Relaxed structures: Sc4InGaN6

Biaxial strain was applied to Sc4InGaN6 in the (001) plane. Positive strain is tensile. Indices refer to the conventional cell of the ordered crystal (C2/m). The atoms and the rest of the lattice relaxed, so that the only stress is the imposed one.

Sc4InGaN6 (C2/m), -1.5% biaxial strain in the (001) plane, relaxed in PBE (VASP):
{"group": "C2/m", "cell": {"a": 16.185, "b": 3.162, "c": 5.613, "beta": 108.82}, "sites": [["Ga", "2a", 0, 0, 0], ["In", "2d", 0, 0.5, 0.5], ["N", "4i", 0.0807, 0.5, 0.9294], ["N", "4i", 0.0867, 0, 0.4164], ["N", "4i", 0.2489, 0.5, 0.7539], ["Sc", "4i", 0.1653, 0.5, 0.3322], ["Sc", "4i", 0.1656, 0, 0.8357]]}

Sc4InGaN6 (C2/m), -3% biaxial strain in the (001) plane, relaxed in PBE (VASP):
{"group": "C2/m", "cell": {"a": 15.939, "b": 3.113, "c": 5.666, "beta": 108.03}, "sites": [["Ga", "2a", 0, 0, 0], ["In", "2d", 0, 0.5, 0.5], ["N", "4i", 0.0803, 0.5, 0.9327], ["N", "4i", 0.0877, 0, 0.4226], ["N", "4i", 0.2491, 0.5, 0.7548], ["Sc", "4i", 0.1654, 0, 0.8367], ["Sc", "4i", 0.1655, 0.5, 0.3326]]}

Sc4InGaN6 (C2/m), -4.5% biaxial strain in the (001) plane, relaxed in PBE (VASP):
{"group": "C2/m", "cell": {"a": 15.693, "b": 3.065, "c": 5.729, "beta": 107.39}, "sites": [["Ga", "2d", 0, 0.5, 0.5], ["In", "2a", 0, 0, 0], ["N", "4i", 0.0802, 0, 0.4356], ["N", "4i", 0.0886, 0.5, 0.928], ["N", "4i", 0.2494, 0, 0.2561], ["Sc", "4i", 0.1652, 0.5, 0.3373], ["Sc", "4i", 0.1656, 0, 0.8319]]}

Sc4InGaN6 (C2/m), -4.5% biaxial strain in the (001) plane, other dimensions held, relaxed in PBE (VASP):
{"group": "C2/m", "cell": {"a": 15.692, "b": 3.065, "c": 5.539, "beta": 108.95}, "sites": [["Ga", "2d", 0, 0.5, 0.5], ["In", "2a", 0, 0, 0], ["N", "4i", 0.0804, 0, 0.4302], ["N", "4i", 0.0866, 0.5, 0.9157], ["N", "4i", 0.2487, 0, 0.2538], ["Sc", "4i", 0.1648, 0.5, 0.3356], ["Sc", "4i", 0.1658, 0, 0.832]]}
